Relaxed structures: C

A uniaxial stress strained pure C along [111]. Positive strain is tensile. The atoms and the rest of the lattice relaxed, so that the only stress is the imposed one.

C (Fd-3m), -2.4% uniaxial strain along [111], relaxed in r2SCAN (VASP):
{"group": "R-3m", "cell": {"a": 2.523, "c": 6.024}, "sites": [["C", "6c", 0, 0, 0.1253]]}

C (Fd-3m), -2.4% uniaxial strain along [111], relaxed in PBEsol (Quantum ESPRESSO):
{"group": "R-3m", "cell": {"a": 2.516, "c": 6.008}, "sites": [["C", "6c", 0, 0, 0.1254]]}

C (Fd-3m), -2.4% uniaxial strain along [111], relaxed in LDA (GPAW):
{"group": "R-3m", "cell": {"a": 2.498, "c": 5.964}, "sites": [["C", "6c", 0, 0, 0.1254]]}

C (Fd-3m), -1.2% uniaxial strain along [111], relaxed in r2SCAN (VASP):
{"group": "R-3m", "cell": {"a": 2.521, "c": 6.098}, "sites": [["C", "6c", 0, 0, 0.1251]]}

C (Fd-3m), -1.2% uniaxial strain along [111], relaxed in PBEsol (Quantum ESPRESSO):
{"group": "R-3m", "cell": {"a": 2.515, "c": 6.081}, "sites": [["C", "6c", 0, 0, 0.1252]]}

C (Fd-3m), -1.2% uniaxial strain along [111], relaxed in LDA (GPAW):
{"group": "R-3m", "cell": {"a": 2.496, "c": 6.038}, "sites": [["C", "6c", 0, 0, 0.1252]]}

C (Fd-3m), +1.2% uniaxial strain along [111], relaxed in r2SCAN (VASP):
{"group": "R-3m", "cell": {"a": 2.518, "c": 6.246}, "sites": [["C", "6c", 0, 0, 0.125]]}

C (Fd-3m), +1.2% uniaxial strain along [111], relaxed in PBEsol (Quantum ESPRESSO):
{"group": "R-3m", "cell": {"a": 2.511, "c": 6.229}, "sites": [["C", "6c", 0, 0, 0.3751]]}

C (Fd-3m), +1.2% uniaxial strain along [111], relaxed in LDA (GPAW):
{"group": "R-3m", "cell": {"a": 2.493, "c": 6.184}, "sites": [["C", "6c", 0, 0, 0.3751]]}

C (Fd-3m), +2.4% uniaxial strain along [111], relaxed in r2SCAN (VASP):
{"group": "R-3m", "cell": {"a": 2.517, "c": 6.32}, "sites": [["C", "6c", 0, 0, 0.125]]}

C (Fd-3m), +2.4% uniaxial strain along [111], relaxed in PBEsol (Quantum ESPRESSO):
{"group": "R-3m", "cell": {"a": 2.51, "c": 6.303}, "sites": [["C", "6c", 0, 0, 0.3751]]}

C (Fd-3m), +2.4% uniaxial strain along [111], relaxed in LDA (GPAW):
{"group": "R-3m", "cell": {"a": 2.492, "c": 6.258}, "sites": [["C", "6c", 0, 0, 0.3751]]}

C (Fd-3m), +2.4% uniaxial strain along [111], other dimensions held, relaxed in r2SCAN (VASP):
{"group": "R-3m", "cell": {"a": 2.52, "c": 6.32}, "sites": [["C", "6c", 0, 0, 0.125]]}

C (Fd-3m), +2.4% uniaxial strain along [111], other dimensions held, relaxed in PBEsol (Quantum ESPRESSO):
{"group": "R-3m", "cell": {"a": 2.513, "c": 6.303}, "sites": [["C", "6c", 0, 0, 0.1249]]}

C (Fd-3m), +2.4% uniaxial strain along [111], other dimensions held, relaxed in LDA (GPAW):
{"group": "R-3m", "cell": {"a": 2.495, "c": 6.258}, "sites": [["C", "6c", 0, 0, 0.3751]]}
